Relaxed structures: NaSc2CuO4

In NaSc2CuO4, every Cu atom was replaced by Li, Ag or Au. Each began in the structure of NaSc2CuO4, and the atoms and the lattice relaxed within its symmetry.

NaSc2AgO4 (C2/m), relaxed in PBE (VASP):
{"group": "C2/m", "cell": {"a": 11.654, "b": 3.226, "c": 5.543, "beta": 105.08}, "sites": [["Ag", "2c", 0, 0, 0.5], ["Na", "2b", 0, 0.5, 0], ["O", "4i", 0.1482, 0, 0.8709], ["O", "4i", 0.1601, 0.5, 0.3575], ["Sc", "4i", 0.2449, 0.5, 0.7451]]}
